Crystal record: Cd3PbSSe3 (P3m1)

Cd3PbSSe3 was built from Cd3ZnSSe3 (P3m1; itself made from CdSe by substitution) by replacing Zn by Pb.

Structure relaxed by r2SCAN in our DFT code. Also run on that structure: the hybrid HSE06 (VASP). Relaxed separately: PBEsol (our DFT code).

Computing times, on virtual CPUs of a shared AMD EPYC server
Method | k-points | One run
r2SCAN (our DFT code) | 7×7×2 | 58 s on 1 CPU
PBEsol (our DFT code) | 7×7×2 | 34 s on 1 CPU
GLLB-SC (GPAW) | 7×7×2 | not given
TASK (VASP) | 7×7×2 | not given
HSE06 (VASP) | 4×4×1 | not given
DD-r2SCANH (VASP) | 4×4×1 | not given
One run is the wall time to compute the 8-atom cell from scratch, at fixed geometry with those k-points, plus any analysis of its bands, orbitals and charges, which differs between methods. One run of DD-r2SCANH (VASP) leaves out the run for its permittivity.

A machine-learned potential finds that this structure, once disturbed, distorts and gains at least 24 meV per atom. Spin-orbit coupling is left out of the properties listed below, though the crystal holds Pb. The formation energy's elemental references include the S8 molecule.

{"space_group": "P3m1 (No. 156)", "abc_angstrom": [4.358, 4.358, 14.809], "angles": [90, 90, 120], "sites": [["S", "1b", 0.3333, 0.6667, 0.4131], ["Pb", "1a", 0, 0, 0.4957], ["Se", "1a", 0, 0, 0.1835], ["Se", "1b", 0.3333, 0.6667, 0.9462], ["Se", "1a", 0, 0, 0.7059], ["Cd", "1b", 0.3333, 0.6667, 0.2396], ["Cd", "1b", 0.3333, 0.6667, 0.7654], ["Cd", "1a", 0, 0, 0.0022]]}

Band gap (eV): r2SCAN gives 1.39, HSE06 gives 1.79, PBEsol gives 0.93
Formation energy (eV/atom): r2SCAN gives −0.681, PBEsol gives −0.497
Volume per atom (Å³): r2SCAN gives 30.45, PBEsol gives 29.67
Harmonic-mean electron mass (m_e): r2SCAN gives 0.222, PBEsol gives 0.181

In r2SCAN the gap is indirect; the valence edge is mainly Se p and S p. TASK in the program VASP disagrees on the band gap, giving 2.33 eV.

At 0 K, PBEsol finds a vibration that is very soft or unstable.